Crystal record: Co4C2AsCl (P-6m2)

The starting structure is that of Ti2CS (P6_3/mmc), with S replaced by equal parts of As and Cl and Ti replaced by Co in one ordered arrangement.

Structure relaxed by r2SCAN in the program VASP. Relaxed separately: PBEsol (VASP) and the machine-learned potential PET-OMat-S.

Computing times, on virtual CPUs of a shared Intel Xeon server
Method | k-points | One run
r2SCAN (VASP) | 15×15×4 | not given
r2SCAN (GPAW) | 15×15×4 | 2 min on 8 CPUs
PBEsol (VASP) | 15×15×4 | not given
revTPSS (VASP) | 15×15×4 | not given
PET-OMat-S | n/a | under 1 s on 1 CPU
One run is the wall time to compute the 8-atom cell from scratch, at fixed geometry with those k-points, plus any analysis of its bands, orbitals and charges, which differs between methods.

A machine-learned potential finds that this structure, once disturbed, distorts and gains at least 68 meV per atom. The properties listed below are for a state with no moment on Co. The formation energy's elemental references include diamond-cubic C. The density of states is a broadened average over interpolated bands, and can be 20% or more from the value at the Fermi level itself. The k-mesh alone can make changes of about 3% in the density of states, so its trend here is hardly resolved.

The crystal is hexagonal (P-6m2). Its primitive cell in POSCAR format:
Co4C2AsCl
1.0
3.0114 0 0
-1.5057 2.608 0
0 0 10.9742
C Cl Co As
2 1 4 1
Direct
0 0 0.2513
0 0 0.7487
0.6667 0.3333 0
0.3333 0.6667 0.179
0.6667 0.3333 0.6561
0.6667 0.3333 0.3439
0.3333 0.6667 0.821
0.3333 0.6667 0.5

Property | r2SCAN | PBEsol | PET-OMat-S
Formation energy (eV/atom) | 0.202 | 0.084 | 0.133
Volume per atom (Å³) | 10.77 | 10.57 | 11.10
Density of states at E_F (states/eV per atom) | 0.40 | 0.48 | n/a

It has no band gap in r2SCAN, and the states at the Fermi level are mainly Co d.

At 0 K, PET-OMat-S finds it unstable, with imaginary vibration at the zone centre (down to 43i cm⁻¹). In r2SCAN it is unstable against its elements.